Relaxed structures: MnAgIn2Se4

In MnAgIn2Se4, one Se atom in 16 was replaced by P or Sb. All runs used one cell of 32 atoms, in which the atoms and the lattice relaxed.

MnAgIn2Se4 (I-42m), spin-polarized, relaxed in r2SCAN:
{"group": "I-42m", "cell": {"a": 6.237, "c": 11.689}, "sites": [["Ag", "2a", 0, 0, 0], ["In", "4d", 0, 0.5, 0.25], ["Mn", "2b", 0, 0, 0.5], ["Se", "8i", 0.2405, 0.2405, 0.3808]]}

P substituting for Se in MnAgIn2Se4 (I-42m), 1 in 16, spin-polarized, relaxed in r2SCAN:
32
Lattice="-6.0137 -6.0137 0 -6.3075 6.3075 -0.0127 0.1342 -6.1479 -11.7683" pbc="T T T"
Mn -3.041 -2.973 -11.755
Mn -9.143 -2.884 -11.772
Se -7.606 -7.503 -10.304
Se -4.525 -4.422 -10.304
Se -10.6 -4.335 -10.304
Se -7.693 -1.428 -10.304
In -5.968 -9.088 -8.868
In -2.939 -6.059 -8.868
In -9.218 -6.027 -8.759
In -6 -2.81 -8.759
Se -4.503 -7.525 -7.253
Se -7.528 -4.499 -7.341
Se -1.389 -4.624 -7.219
P -4.663 -1.35 -7.215
Ag -3.127 -2.886 -6.119
Ag -9.148 -2.879 -5.975
Mn -6.13 0.116 -5.97
Mn -6.03 -5.997 -5.912
Se -4.532 -4.549 -4.459
Se -1.465 -1.481 -4.459
Se -7.606 -1.313 -4.449
Se -4.701 1.592 -4.449
In -6.077 -2.942 -2.988
In -3.072 0.063 -2.988
In -9.245 0.209 -3.032
In -6.223 3.231 -3.032
Se -7.665 -4.363 -1.353
Se -10.692 -1.336 -1.398
Se -7.786 1.772 -1.423
Se -4.499 -1.515 -1.348
Ag -6.156 0.143 -0.08
Ag -6.023 -6.004 -0.038

P substituting for Se in MnAgIn2Se4 (I-42m), 1 in 16, spin-polarized, relaxed in PBEsol:
32
Lattice="-6.0135 -6.0135 0 -6.0556 6.0556 -0.0128 0.0087 -6.0222 -11.7611" pbc="T T T"
Mn -9.031 -2.996 -11.755
Ag -0.007 -6.006 -11.746
Mn -3.028 -2.985 -11.733
Se -7.607 -7.529 -10.368
Se -10.469 -4.441 -10.373
Se -4.498 -4.42 -10.368
Se -7.586 -1.558 -10.373
In -6.023 -9.023 -8.824
In -3.004 -6.004 -8.824
In -9.159 -6.095 -8.732
In -5.932 -2.868 -8.732
Se -7.472 -4.555 -7.344
Se -4.568 -7.459 -7.227
Se -1.443 -4.571 -7.212
P -4.606 -1.408 -7.188
Ag -3.11 -2.903 -6.05
Mn -6.012 -0.002 -5.956
Mn -6.04 -5.987 -5.906
Ag -9.019 -3.008 -5.918
Se -4.546 -4.568 -4.542
Se -1.446 -1.467 -4.542
Se -7.46 -1.42 -4.539
Se -4.593 1.447 -4.539
In -6.012 -3.005 -2.961
In -9.055 0.014 -2.975
In -3.009 -0.001 -2.961
In -6.028 3.042 -2.975
Se -7.602 -4.425 -1.357
Se -10.497 -1.53 -1.358
Se -7.605 1.592 -1.393
Se -4.442 -1.572 -1.348
Ag -6.033 0.019 -0.022

Sb substituting for Se in MnAgIn2Se4 (I-42m), 1 in 16, spin-polarized, relaxed in r2SCAN:
32
Lattice="-6.182 -6.182 0 -6.2298 6.2298 0.0053 0.029 -6.2111 -11.8716" pbc="T T T"
Ag -0.019 -6.163 -11.823
Mn -3.087 -3.095 -11.831
Se -7.764 -7.741 -10.476
Se -10.739 -4.556 -10.464
Se -4.623 -4.6 -10.476
Se -7.808 -1.625 -10.464
In -6.151 -9.274 -8.951
In -3.09 -6.213 -8.951
In -9.329 -6.225 -8.902
In -6.139 -3.036 -8.902
Se -7.659 -4.705 -7.452
Se -4.67 -7.694 -7.364
Se -1.473 -4.709 -7.43
Sb -4.688 -1.494 -7.132
Mn -6.174 -6.19 -5.973
Ag -9.251 -3.114 -6.016
Ag -2.997 -3.185 -5.912
Mn -6.346 0.164 -5.805
Se -4.682 -4.751 -4.486
Se -7.775 -1.464 -4.469
Se -1.432 -1.5 -4.486
Se -4.718 1.593 -4.469
In -6.203 -3.091 -2.992
In -3.091 0.021 -2.992
In -9.353 0.003 -2.93
In -6.186 3.171 -2.93
Se -4.569 -1.613 -1.454
Se -7.809 1.626 -1.466
Se -7.815 -4.549 -1.397
Se -10.82 -1.545 -1.333
Ag -6.184 0.002 -0.091
Mn -9.301 3.118 -0.044

Sb substituting for Se in MnAgIn2Se4 (I-42m), 1 in 16, spin-polarized, relaxed in PBEsol:
32
Lattice="-6.0938 -6.0938 0 -6.0859 6.0859 0.003 -0.0011 -6.0927 -11.8044" pbc="T T T"
Ag -0.05 -6.043 -11.752
Mn -3.038 -3.055 -11.756
Se -7.658 -7.644 -10.464
Se -10.555 -4.508 -10.46
Se -4.543 -4.529 -10.464
Se -7.679 -1.632 -10.46
In -6.07 -9.124 -8.892
In -3.063 -6.118 -8.892
In -9.189 -6.154 -8.849
In -6.034 -2.998 -8.849
Se -7.538 -4.65 -7.388
Se -1.455 -4.639 -7.352
Se -4.628 -7.559 -7.269
Sb -4.629 -1.465 -7.048
Ag -9.091 -3.096 -5.979
Mn -6.098 -6.09 -5.944
Ag -2.947 -3.147 -5.855
Mn -6.245 0.151 -5.747
Se -4.626 -4.688 -4.521
Se -7.622 -1.47 -4.504
Se -1.406 -1.468 -4.521
Se -4.624 1.528 -4.504
In -6.096 -3.062 -2.975
In -3.031 0.002 -2.975
In -9.182 -0.045 -2.904
In -6.049 3.088 -2.904
Se -7.697 -4.491 -1.367
Se -4.488 -1.605 -1.416
Se -7.663 1.569 -1.42
Se -10.614 -1.574 -1.27
Ag -6.074 -0.02 -0.073
Mn -9.117 3.023 -0.047
